Relaxed structures: Hf5MnRh4

Films of Hf5MnRh4 were cut with (110) or (101) faces. Each has the bulk's composition, and bare surfaces. Indices refer to the conventional cell of the ordered crystal (P4/mmm). On the cubic axes of the simpler crystal in which Mn and Rh aren't told apart, (110) is of the type {110} and (101) is of the type {510}. The in-plane lattice was held at the bulk's, and all atoms relaxed.

The (110) surface of Hf5MnRh4 (P4/mmm), 9.0 Å film, spin-polarized, relaxed in r2SCAN:
40
Lattice="16.3114 0 0 0 4.5452 0 0 0 19.7535" pbc="T T F"
Hf 0 2.273 6.316
Hf 3.208 2.273 6.325
Hf 13.103 2.273 6.325
Hf 6.38 2.273 6.357
Hf 9.931 2.273 6.357
Rh 1.603 0 6.619
Rh 4.813 0 6.637
Rh 11.499 0 6.637
Rh 14.708 0 6.619
Mn 8.156 0 6.658
Mn 8.156 2.273 8.371
Hf 0 0 8.701
Hf 3.236 0 8.708
Hf 6.509 0 8.739
Hf 9.803 0 8.739
Hf 13.076 0 8.708
Rh 1.596 2.273 8.696
Rh 4.78 2.273 8.707
Rh 11.531 2.273 8.707
Rh 14.716 2.273 8.696
Rh 4.78 0 11.047
Rh 11.531 0 11.047
Hf 3.236 2.273 11.045
Hf 6.509 2.273 11.015
Hf 9.803 2.273 11.015
Hf 13.076 2.273 11.045
Rh 1.596 0 11.058
Rh 14.716 0 11.058
Hf 0 2.273 11.052
Mn 8.156 0 11.382
Rh 1.603 2.273 13.134
Rh 4.813 2.273 13.116
Mn 8.156 2.273 13.095
Rh 11.499 2.273 13.116
Rh 14.708 2.273 13.134
Hf 0 0 13.437
Hf 3.208 0 13.428
Hf 6.38 0 13.397
Hf 9.931 0 13.397
Hf 13.103 0 13.428

The (101) surface of Hf5MnRh4 (P4/mmm), 9.4 Å film, relaxed in r2SCAN:
30
Lattice="16.625 0 0 0 3.214 0 0 0 21.7939" pbc="T T F"
Hf 9.174 0 6.617
Rh 1.072 1.607 6.793
Hf 12.636 0 7.22
Rh 4.617 1.607 7.197
Mn 7.824 1.607 7.897
Hf 16.028 0 7.951
Hf 2.766 0 8.125
Rh 10.812 1.607 8.238
Hf 5.954 0 8.868
Rh 13.787 1.607 9.007
Hf 8.866 0 9.746
Rh 0.912 1.607 9.665
Rh 3.97 1.607 10.113
Hf 11.999 0 10.346
Hf 15.4 0 10.897
Mn 7.088 1.607 10.897
Hf 2.177 0 11.448
Rh 10.205 1.607 11.681
Hf 5.31 0 12.048
Rh 13.264 1.607 12.129
Rh 0.389 1.607 12.787
Hf 8.222 0 12.926
Rh 3.364 1.607 13.556
Hf 11.41 0 13.669
Hf 14.773 0 13.843
Mn 6.352 1.607 13.897
Hf 1.54 0 14.574
Rh 9.559 1.607 14.597
Rh 13.104 1.607 15.001
Hf 5.002 0 15.177

The (101) surface of Hf5MnRh4 (P4/mmm), 9.4 Å film, relaxed in PBEsol:
30
Lattice="16.5801 0 0 0 3.1847 0 0 0 21.7939" pbc="T T F"
Hf 9.164 0 6.67
Rh 1.062 1.592 6.806
Rh 4.609 1.592 7.207
Hf 12.608 0 7.273
Mn 7.809 1.592 7.936
Hf 15.956 0 7.966
Hf 2.744 0 8.115
Rh 10.769 1.592 8.303
Hf 5.939 0 8.854
Rh 13.766 1.592 9.055
Rh 0.909 1.592 9.649
Hf 8.841 0 9.786
Rh 3.964 1.592 10.091
Hf 11.97 0 10.372
Hf 15.359 0 10.897
Mn 7.069 1.592 10.897
Hf 2.167 0 11.422
Rh 10.174 1.592 11.702
Hf 5.297 0 12.007
Rh 13.228 1.592 12.145
Rh 0.372 1.592 12.739
Hf 8.198 0 12.94
Rh 3.368 1.592 13.49
Hf 11.394 0 13.679
Hf 14.762 0 13.828
Mn 6.329 1.592 13.858
Hf 1.53 0 14.521
Rh 9.529 1.592 14.587
Rh 13.076 1.592 14.988
Hf 4.974 0 15.124
